Relaxed structures: Nb2CrMn

One point defect at a time was put into Nb2CrMn: Nb-on-Cr antisite; Mn vacancy. The perfect cell has 32 atoms. Its lattice was held, and the atoms relaxed.

A neutral Nb-on-Cr antisite in Nb2CrMn (Fm-3m), 32-atom cell, relaxed in r2SCAN (VASP):
{"group": "Fm-3m", "cell": {"a": 12.262}, "sites": [["Cr", "4b", 0, 0, 0.5], ["Cr", "24d", 0, 0.25, 0.25], ["Mn", "8c", 0.25, 0.25, 0.25], ["Mn", "24e", 0, 0, 0.2515], ["Nb", "4a", 0, 0, 0], ["Nb", "32f", 0.1242, 0.1242, 0.3758], ["Nb", "32f", 0.1275, 0.1275, 0.1275]]}

A neutral Nb-on-Cr antisite in Nb2CrMn (Fm-3m), 32-atom cell, relaxed in PBEsol (VASP):
{"group": "Fm-3m", "cell": {"a": 12.17}, "sites": [["Cr", "4b", 0, 0, 0.5], ["Cr", "24d", 0, 0.25, 0.25], ["Mn", "8c", 0.25, 0.25, 0.25], ["Mn", "24e", 0, 0, 0.2515], ["Nb", "4a", 0, 0, 0], ["Nb", "32f", 0.1243, 0.1243, 0.3757], ["Nb", "32f", 0.1273, 0.1273, 0.1273]]}

A neutral Mn vacancy in Nb2CrMn (Fm-3m), 32-atom cell, relaxed in r2SCAN (VASP):
{"group": "Fm-3m", "cell": {"a": 12.262}, "sites": [["Cr", "8c", 0.25, 0.25, 0.25], ["Cr", "24e", 0, 0, 0.2484], ["Mn", "4a", 0, 0, 0], ["Mn", "24d", 0, 0.25, 0.25], ["Nb", "32f", 0.123, 0.123, 0.377], ["Nb", "32f", 0.1258, 0.1258, 0.1258]]}

A neutral Mn vacancy in Nb2CrMn (Fm-3m), 32-atom cell, relaxed in PBEsol (VASP):
{"group": "Fm-3m", "cell": {"a": 12.17}, "sites": [["Cr", "8c", 0.25, 0.25, 0.25], ["Cr", "24e", 0, 0, 0.2481], ["Mn", "4a", 0, 0, 0], ["Mn", "24d", 0, 0.25, 0.25], ["Nb", "32f", 0.1228, 0.1228, 0.3772], ["Nb", "32f", 0.1258, 0.1258, 0.1258]]}
